Computed properties of ScSeO (P-1)

ScSeO was modelled from ScSeS (P-1) by replacing S by O.

The geometry is from r2SCAN (500 eV cutoff) under symmetry constraints. Values from PBEsol and the hybrid HSE06 follow a separate relaxation.

Computing times, on virtual CPUs of a shared AMD EPYC server
Method | k-points | One run
r2SCAN | 6×5×4 | 38 s on 1 CPU
PBEsol | 6×5×4 | 25 s on 1 CPU
r2SCAN (second run) | 6×5×4 | 21 s on 1 CPU
HSE06 | 4×3×3 | 46 s on 1 CPU
One run is the wall time to compute the 6-atom cell from scratch, at fixed geometry with those k-points, plus any analysis of its bands, orbitals and charges, which differs between methods. Semilocal runs correct the energies, forces and stresses of HSE06 for a coarse k-mesh, and a single run's time leaves them out.

A machine-learned potential finds that this structure, once disturbed, distorts and gains at least 60 meV per atom. A review of the runs doubts the band gap, shear modulus and bulk modulus from r2SCAN, r2SCAN (second run) and PBEsol, as the k-mesh, or the interpolation on it, may be too coarse.

{"space_group": "P-1 (No. 2)", "abc_angstrom": [3.536, 4.895, 6.553], "angles": [110.53, 98.49, 92.87], "sites": [["O", "2i", 0.2333, 0.281, 0.984], ["Sc", "2i", 0.7864, 0.3944, 0.1505], ["Se", "2i", 0.5953, 0.2565, 0.5079]]}

Sc has 3 O at 2.04 to 2.07 and 3 Se at 2.82 to 2.87 Å.

At 0 K, PBEsol finds no imaginary vibration at the zone centre.

Property | Method and value
Formation energy (eV/atom) | r2SCAN gives −2.491, PBEsol gives −2.331, HSE06 gives −2.417
Volume per atom (Å³) | r2SCAN gives 17.40, PBEsol gives 16.74, HSE06 gives 18.89
Bulk modulus (GPa) | r2SCAN gives 37, PBEsol gives 37
Shear modulus (GPa) | r2SCAN gives 34, PBEsol gives 33
Debye temperature from elasticity (K) | r2SCAN gives 346, PBEsol gives 344
Highest TO phonon at Γ (cm⁻¹) | PBEsol gives 486

It has no band gap in r2SCAN. The machine-learned potential SevenNet-l3i5 has no result, as it relaxes the crystal to another structure.